Relaxed structures: SnGeSe2

A uniaxial stress strained SnGeSe2 along [0001]. Positive strain is tensile. Indices refer to the conventional cell of the ordered crystal (R-3m). On the cubic axes of the simpler crystal in which Ge and Sn aren't told apart, [0001] is of the type <111>. The atoms and the rest of the lattice relaxed, so that the only stress is the imposed one.

SnGeSe2 (C2/m), unstable to distortion according to a learned potential, relaxed in TM (VASP):
{"group": "C2/m", "cell": {"a": 7.022, "b": 4.064, "c": 7.1, "beta": 109.3}, "sites": [["Ge", "2c", 0, 0, 0.5], ["Se", "4i", 0.2437, 0.5, 0.7311], ["Sn", "2b", 0, 0.5, 0]]}

SnGeSe2 (C2/m), -2% uniaxial strain along [0001], relaxed in r2SCAN (VASP):
{"group": "C2/m", "cell": {"a": 7.159, "b": 4.135, "c": 7.025, "beta": 109.82}, "sites": [["Ge", "2b", 0, 0.5, 0], ["Se", "4i", 0.2444, 0, 0.2331], ["Sn", "2c", 0, 0, 0.5]]}

SnGeSe2 (C2/m), -2% uniaxial strain along [0001], relaxed in PBEsol (GPAW):
{"group": "C2/m", "cell": {"a": 7.07, "b": 4.084, "c": 6.95, "beta": 109.77}, "sites": [["Ge", "2b", 0, 0.5, 0], ["Se", "4i", 0.244, 0, 0.2318], ["Sn", "2c", 0, 0, 0.5]]}

SnGeSe2 (C2/m), -2% uniaxial strain along [0001], relaxed in TM (VASP):
{"group": "C2/m", "cell": {"a": 7.077, "b": 4.093, "c": 6.977, "beta": 109.78}, "sites": [["Ge", "2b", 0, 0.5, 0], ["Se", "4i", 0.2438, 0, 0.2314], ["Sn", "2c", 0, 0, 0.5]]}

SnGeSe2 (C2/m), -1% uniaxial strain along [0001], relaxed in r2SCAN (VASP):
{"group": "C2/m", "cell": {"a": 7.135, "b": 4.122, "c": 7.086, "beta": 109.58}, "sites": [["Ge", "2b", 0, 0.5, 0], ["Se", "4i", 0.2443, 0, 0.2329], ["Sn", "2c", 0, 0, 0.5]]}

SnGeSe2 (C2/m), -1% uniaxial strain along [0001], relaxed in PBEsol (GPAW):
{"group": "C2/m", "cell": {"a": 7.045, "b": 4.07, "c": 7.01, "beta": 109.52}, "sites": [["Ge", "2b", 0, 0.5, 0], ["Se", "4i", 0.2439, 0, 0.2317], ["Sn", "2c", 0, 0, 0.5]]}

SnGeSe2 (C2/m), -1% uniaxial strain along [0001], relaxed in TM (VASP):
{"group": "C2/m", "cell": {"a": 7.049, "b": 4.08, "c": 7.039, "beta": 109.55}, "sites": [["Ge", "2b", 0, 0.5, 0], ["Se", "4i", 0.2438, 0, 0.2312], ["Sn", "2c", 0, 0, 0.5]]}

SnGeSe2 (C2/m), +1% uniaxial strain along [0001], relaxed in r2SCAN (VASP):
{"group": "C2/m", "cell": {"a": 7.09, "b": 4.096, "c": 7.209, "beta": 109.11}, "sites": [["Ge", "2b", 0, 0.5, 0], ["Se", "4i", 0.2443, 0, 0.2327], ["Sn", "2c", 0, 0, 0.5]]}

SnGeSe2 (C2/m), +1% uniaxial strain along [0001], relaxed in PBEsol (GPAW):
{"group": "C2/m", "cell": {"a": 6.998, "b": 4.042, "c": 7.131, "beta": 109.05}, "sites": [["Ge", "2b", 0, 0.5, 0], ["Se", "4i", 0.2438, 0, 0.2315], ["Sn", "2c", 0, 0, 0.5]]}

SnGeSe2 (C2/m), +1% uniaxial strain along [0001], relaxed in TM (VASP):
{"group": "C2/m", "cell": {"a": 7.001, "b": 4.05, "c": 7.159, "beta": 109.05}, "sites": [["Ge", "2c", 0, 0, 0.5], ["Se", "4i", 0.2437, 0.5, 0.7309], ["Sn", "2b", 0, 0.5, 0]]}

SnGeSe2 (C2/m), +2% uniaxial strain along [0001], relaxed in r2SCAN (VASP):
{"group": "C2/m", "cell": {"a": 7.069, "b": 4.083, "c": 7.27, "beta": 108.88}, "sites": [["Ge", "2b", 0, 0.5, 0], ["Se", "4i", 0.2442, 0, 0.2326], ["Sn", "2c", 0, 0, 0.5]]}

SnGeSe2 (C2/m), +2% uniaxial strain along [0001], relaxed in PBEsol (GPAW):
{"group": "C2/m", "cell": {"a": 6.975, "b": 4.029, "c": 7.191, "beta": 108.82}, "sites": [["Ge", "2b", 0, 0.5, 0], ["Se", "4i", 0.2438, 0, 0.2313], ["Sn", "2c", 0, 0, 0.5]]}

SnGeSe2 (C2/m), +2% uniaxial strain along [0001], relaxed in TM (VASP):
{"group": "C2/m", "cell": {"a": 6.974, "b": 4.035, "c": 7.22, "beta": 108.84}, "sites": [["Ge", "2c", 0, 0, 0.5], ["Se", "4i", 0.2436, 0.5, 0.7307], ["Sn", "2b", 0, 0.5, 0]]}

SnGeSe2 (C2/m), +2% uniaxial strain along [0001], other dimensions held, relaxed in r2SCAN (VASP):
{"group": "C2/m", "cell": {"a": 7.112, "b": 4.108, "c": 7.275, "beta": 108.98}, "sites": [["Ge", "2b", 0, 0.5, 0], ["Se", "4i", 0.2442, 0, 0.2327], ["Sn", "2c", 0, 0, 0.5]]}

SnGeSe2 (C2/m), +2% uniaxial strain along [0001], other dimensions held, relaxed in PBEsol (GPAW):
{"group": "C2/m", "cell": {"a": 7.022, "b": 4.052, "c": 7.199, "beta": 108.99}, "sites": [["Ge", "2b", 0, 0.5, 0], ["Se", "4i", 0.2439, 0, 0.2315], ["Sn", "2c", 0, 0, 0.5]]}
